Relaxed structures: InGa2Al3N6

In InGa2Al3N6, one N atom in 18 (site 6 of 6) was replaced by C, Si or S. All runs used one cell of 36 atoms, in which the atoms and the lattice relaxed.

C substituting for N (site 6 of 6) in InGa2Al3N6 (P3m1), 1 in 18, relaxed in PBEsol (VASP):
{"group": "P31m", "cell": {"a": 5.541, "c": 15.693}, "sites": [["Al", "1a", 0, 0, 0.9969], ["Al", "2b", "1/3", "2/3", 0.9938], ["Al", "3c", 0, 0.6631, 0.1516], ["Al", "3c", 0, 0.6676, 0.8384], ["C", "1a", 0, 0, 0.1904], ["Ga", "1a", 0, 0, 0.6766], ["Ga", "2b", "1/3", "2/3", 0.6773], ["Ga", "3c", 0, 0.6659, 0.5118], ["In", "1a", 0, 0, 0.3252], ["In", "2b", "1/3", "2/3", 0.3257], ["N", "1a", 0, 0, 0.5514], ["N", "1a", 0, 0, 0.8748], ["N", "2b", "1/3", "2/3", 0.1888], ["N", "2b", "1/3", "2/3", 0.5521], ["N", "2b", "1/3", "2/3", 0.873], ["N", "3c", 0, 0.663, 0.03], ["N", "3c", 0, 0.6654, 0.3891], ["N", "3c", 0, 0.6673, 0.7169]]}

Si substituting for N (site 6 of 6) in InGa2Al3N6 (P3m1), 1 in 18, spin-polarized, relaxed in PBEsol (VASP):
{"group": "P31m", "cell": {"a": 5.61, "c": 15.921}, "sites": [["Al", "1a", 0, 0, 0.0042], ["Al", "2b", "1/3", "2/3", 0.0139], ["Al", "3c", 0, 0.3301, 0.1649], ["Al", "3c", 0, 0.3866, 0.8566], ["Ga", "1a", 0, 0, 0.3261], ["Ga", "2b", "1/3", "2/3", 0.3219], ["Ga", "3c", 0, 0.3419, 0.4848], ["In", "1a", 0, 0, 0.6453], ["In", "2b", "1/3", "2/3", 0.6708], ["N", "1a", 0, 0, 0.1251], ["N", "1a", 0, 0, 0.4498], ["N", "2b", "1/3", "2/3", 0.1314], ["N", "2b", "1/3", "2/3", 0.4439], ["N", "2b", "1/3", "2/3", 0.812], ["N", "3c", 0, 0.3303, 0.2836], ["N", "3c", 0, 0.3449, 0.9752], ["N", "3c", 0, 0.3526, 0.6058], ["Si", "1a", 0, 0, 0.7989]]}

S substituting for N (site 6 of 6) in InGa2Al3N6 (P3m1), 1 in 18, spin-polarized, relaxed in PBEsol (VASP):
{"group": "P31m", "cell": {"a": 5.592, "c": 16.035}, "sites": [["Al", "1a", 0, 0, 0.9908], ["Al", "2b", "1/3", "2/3", 0.9874], ["Al", "3c", 0, 0.6211, 0.1419], ["Al", "3c", 0, 0.6683, 0.8349], ["Ga", "1a", 0, 0, 0.6753], ["Ga", "2b", "1/3", "2/3", 0.6782], ["Ga", "3c", 0, 0.6595, 0.5165], ["In", "1a", 0, 0, 0.3586], ["In", "2b", "1/3", "2/3", 0.3308], ["N", "1a", 0, 0, 0.5527], ["N", "1a", 0, 0, 0.8727], ["N", "2b", "1/3", "2/3", 0.1808], ["N", "2b", "1/3", "2/3", 0.5572], ["N", "2b", "1/3", "2/3", 0.8704], ["N", "3c", 0, 0.6496, 0.3956], ["N", "3c", 0, 0.6639, 0.0251], ["N", "3c", 0, 0.6684, 0.7173], ["S", "1a", 0, 0, 0.1962]]}
